Relaxed structures: LaPSe

Films of LaPSe were cut with (010) or (110) faces. Each has the bulk's composition, and bare surfaces. Indices refer to the conventional cell of the ordered crystal (Pnma). The in-plane lattice was held at the bulk's, and all atoms relaxed.

LaPSe (Pnma), relaxed in r2SCAN+rVV10:
{"group": "Pnma", "cell": {"a": 7.62, "b": 3.891, "c": 9.739}, "sites": [["La", "4c", 0.2103, 0.25, 0.8429], ["P", "4c", 0.0777, 0.25, 0.5371], ["Se", "4c", 0.095, 0.25, 0.1542]]}

The (010) surface of LaPSe (Pnma), 11.6 Å film, relaxed in r2SCAN:
36
Lattice="9.7868 0 0 0 7.6517 0 0 0 22.6476" pbc="T T F"
Se 1.354 0.715 6.175
Se 3.539 4.541 6.175
La 8.434 1.551 6.641
La 6.246 5.377 6.641
P 5.386 0.514 6.774
P 9.294 4.34 6.774
La 3.281 2.239 8.007
La 1.612 6.065 8.007
Se 6.416 3.094 8.484
P 0.23 3.3 8.495
Se 8.264 6.919 8.484
P 4.663 7.126 8.495
Se 1.543 0.7 10.183
Se 3.35 4.526 10.183
P 5.261 0.575 10.446
P 9.419 4.401 10.446
La 8.257 1.573 10.507
La 6.423 5.398 10.507
La 3.363 2.253 12.141
La 1.53 6.079 12.141
P 0.368 3.25 12.201
P 4.525 7.076 12.201
Se 6.437 3.125 12.464
Se 8.243 6.951 12.464
P 5.124 0.525 14.153
Se 1.523 0.732 14.164
P 9.557 4.351 14.153
Se 3.37 4.558 14.164
La 8.175 1.587 14.64
La 6.506 5.413 14.64
P 0.493 3.312 15.874
P 4.4 7.138 15.874
La 3.54 2.275 16.007
La 1.353 6.101 16.007
Se 6.248 3.111 16.473
Se 8.433 6.937 16.473

The (010) surface of LaPSe (Pnma), 11.6 Å film, relaxed in PBEsol:
36
Lattice="9.6506 0 0 0 7.4911 0 0 0 22.6476" pbc="T T F"
Se 1.346 0.734 6.293
Se 3.48 4.48 6.293
La 8.29 1.509 6.67
La 6.186 5.254 6.67
P 5.35 0.531 6.842
P 9.126 4.277 6.842
La 3.261 2.189 8.112
La 1.564 5.935 8.112
Se 6.336 2.979 8.509
P 0.266 3.19 8.523
Se 8.14 6.724 8.509
P 4.559 6.935 8.523
Se 1.512 0.728 10.219
Se 3.313 4.474 10.219
P 5.202 0.581 10.442
P 9.274 4.326 10.442
La 8.151 1.531 10.498
La 6.325 5.277 10.498
La 3.326 2.214 12.149
La 1.5 5.96 12.149
P 0.377 3.165 12.206
P 4.449 6.911 12.206
Se 6.338 3.018 12.428
Se 8.138 6.763 12.428
P 5.092 0.556 14.125
Se 1.51 0.767 14.138
P 9.384 4.301 14.125
Se 3.315 4.513 14.138
La 8.086 1.556 14.535
La 6.389 5.302 14.535
P 0.525 3.214 15.806
P 4.3 6.96 15.806
La 3.464 2.237 15.978
La 1.361 5.983 15.978
Se 6.171 3.011 16.354
Se 8.305 6.757 16.354

The (010) surface of LaPSe (Pnma), 11.6 Å film, relaxed in r2SCAN+rVV10:
36
Lattice="9.7352 0 0 0 7.6211 0 0 0 22.6476" pbc="T T F"
Se 1.352 0.711 6.198
Se 3.515 4.522 6.198
La 8.38 1.534 6.645
La 6.223 5.345 6.645
P 5.351 0.508 6.774
P 9.252 4.319 6.774
La 3.268 2.227 8.038
La 1.6 6.038 8.038
Se 6.38 3.068 8.493
P 0.232 3.274 8.496
Se 8.223 6.879 8.493
P 4.636 7.085 8.496
Se 1.531 0.706 10.194
Se 3.337 4.516 10.194
P 5.229 0.579 10.444
P 9.374 4.39 10.444
La 8.213 1.565 10.501
La 6.389 5.376 10.501
La 3.346 2.245 12.146
La 1.522 6.056 12.146
P 0.361 3.231 12.204
P 4.507 7.042 12.204
Se 6.398 3.105 12.453
Se 8.205 6.916 12.453
P 5.099 0.536 14.151
Se 1.512 0.742 14.155
P 9.504 4.347 14.151
Se 3.355 4.553 14.155
La 8.136 1.583 14.61
La 6.467 5.394 14.61
P 0.484 3.302 15.873
P 4.384 7.113 15.873
La 3.512 2.276 16.003
La 1.355 6.087 16.003
Se 6.22 3.099 16.449
Se 8.383 6.91 16.449

The (110) surface of LaPSe (Pnma), 10.3 Å film, relaxed in r2SCAN:
36
Lattice="8.5911 0 0 0 9.7868 0 0 0 22.7473" pbc="T T F"
Se 5.261 3.384 6.105
La 4.445 6.053 6.926
La 7.956 3.394 7.239
P 5.048 9.132 7.177
Se 7.293 6.303 7.535
P 6.975 0.265 7.881
Se 1.493 1.498 8.102
P 1.91 5.336 8.3
La 4.471 1.82 8.621
La 0.722 8.241 8.678
Se 3.952 8.272 9.041
P 3.661 4.673 9.439
Se 6.849 3.401 9.923
P 6.958 9.46 10.042
La 6.118 6.426 10.402
La 1.21 3.472 10.586
P 0.262 0.459 11.059
Se 0.372 6.492 11.218
Se 3.44 1.598 11.529
P 3.551 5.352 11.688
La 2.603 8.365 12.162
La 6.285 1.532 12.345
P 5.445 4.567 12.706
Se 5.555 8.294 12.824
P 0.151 9.566 13.308
Se 8.452 3.379 13.706
La 3.091 3.348 14.069
La 7.932 6.713 14.126
P 1.903 0.443 14.447
Se 2.319 6.391 14.645
P 5.428 5.159 14.866
Se 5.11 1.41 15.212
La 4.447 8.288 15.508
P 7.355 4.239 15.57
La 7.959 1.16 15.821
Se 7.143 8.278 16.642

The (110) surface of LaPSe (Pnma), 10.3 Å film, relaxed in PBEsol:
36
Lattice="8.4265 0 0 0 9.6506 0 0 0 22.7473" pbc="T T F"
Se 5.12 3.313 6.196
La 4.315 5.96 6.975
P 4.937 8.997 7.195
La 7.794 3.355 7.297
Se 7.134 6.227 7.585
P 6.863 0.282 7.889
Se 1.419 1.473 8.229
P 1.818 5.249 8.34
La 4.38 1.767 8.694
La 0.711 8.124 8.712
Se 3.865 8.153 9.083
P 3.595 4.594 9.464
Se 6.675 3.353 9.962
P 6.786 9.337 10.043
La 5.988 6.337 10.401
La 1.158 3.448 10.636
P 0.271 0.467 11.043
Se 0.384 6.419 11.198
Se 3.355 1.594 11.549
P 3.468 5.293 11.705
La 2.581 8.273 12.112
La 6.178 1.512 12.347
P 5.38 4.512 12.704
Se 5.49 8.179 12.785
P 0.144 9.419 13.283
Se 8.301 3.328 13.664
La 3.028 3.299 14.036
La 7.786 6.593 14.053
P 1.921 0.424 14.408
Se 2.321 6.298 14.519
P 5.303 5.107 14.858
Se 5.032 1.402 15.162
La 4.372 8.18 15.45
P 7.229 4.171 15.552
La 7.851 1.135 15.772
Se 7.046 8.138 16.551

The (110) surface of LaPSe (Pnma), 10.3 Å film, relaxed in r2SCAN+rVV10:
36
Lattice="8.557 0 0 0 9.7352 0 0 0 22.7473" pbc="T T F"
Se 5.229 3.353 6.126
La 4.417 6.019 6.931
La 7.926 3.372 7.249
P 5.021 9.085 7.181
Se 7.26 6.272 7.544
P 6.952 0.268 7.881
Se 1.487 1.485 8.126
P 1.891 5.303 8.304
La 4.455 1.805 8.648
La 0.726 8.196 8.682
Se 3.934 8.236 9.057
P 3.646 4.647 9.445
Se 6.816 3.386 9.933
P 6.924 9.415 10.041
La 6.092 6.395 10.398
La 1.196 3.458 10.601
P 0.265 0.461 11.056
Se 0.375 6.458 11.209
Se 3.422 1.591 11.538
P 3.533 5.329 11.691
La 2.601 8.325 12.146
La 6.263 1.528 12.349
P 5.43 4.548 12.707
Se 5.539 8.254 12.814
P 0.151 9.515 13.302
Se 8.421 3.368 13.69
La 3.071 3.329 14.066
La 7.899 6.673 14.099
P 1.906 0.435 14.443
Se 2.31 6.353 14.621
P 5.403 5.136 14.867
Se 5.094 1.405 15.203
La 4.428 8.24 15.498
P 7.333 4.217 15.566
La 7.937 1.151 15.816
Se 7.126 8.221 16.622
